Relaxed structures: Sc3GaO6

The Ga and Sc atoms of Sc3GaO6 were arranged in different patterns on the sites that they share. All patterns used one cell of 20 atoms with 8 of these sites, and the atoms and the lattice relaxed.

Sc3GaO6 (R32), R32 order with 50% unlike pairs, relaxed in PBE (VASP):
{"group": "R32", "cell": {"a": 5.297, "c": 28.449}, "sites": [["Ga", "6c", 0, 0, 0.1961], ["O", "9d", 0, 0.2999, 0], ["O", "9e", 0, 0.315, 0.5], ["O", "18f", 0.0012, 0.7043, 0.7516], ["Sc", "6c", 0, 0, 0.0538], ["Sc", "6c", 0, 0, 0.3017], ["Sc", "6c", 0, 0, 0.4474]]}

Sc3GaO6 (R32), R32 order with 38% unlike pairs, relaxed in PBE (VASP):
{"group": "R32", "cell": {"a": 5.293, "c": 28.447}, "sites": [["Ga", "6c", 0, 0, 0.4487], ["O", "9d", 0, 0.7021, 0], ["O", "9e", 0, 0.7083, 0.5], ["O", "18f", 0.0158, 0.3145, 0.2492], ["Sc", "6c", 0, 0, 0.0543], ["Sc", "6c", 0, 0, 0.1971], ["Sc", "6c", 0, 0, 0.3034]]}

Sc3GaO6 (R-3), relaxed in PBE (VASP):
{"group": "R-3", "cell": {"a": 5.299, "c": 28.356}, "sites": [["Ga", "6c", 0, 0, 0.3234], ["O", "18f", 0.0009, 0.2992, 0.1242], ["O", "18f", 0.0143, 0.7038, 0.3731], ["Sc", "6c", 0, 0, 0.0698], ["Sc", "6c", 0, 0, 0.1782], ["Sc", "6c", 0, 0, 0.4268]]}
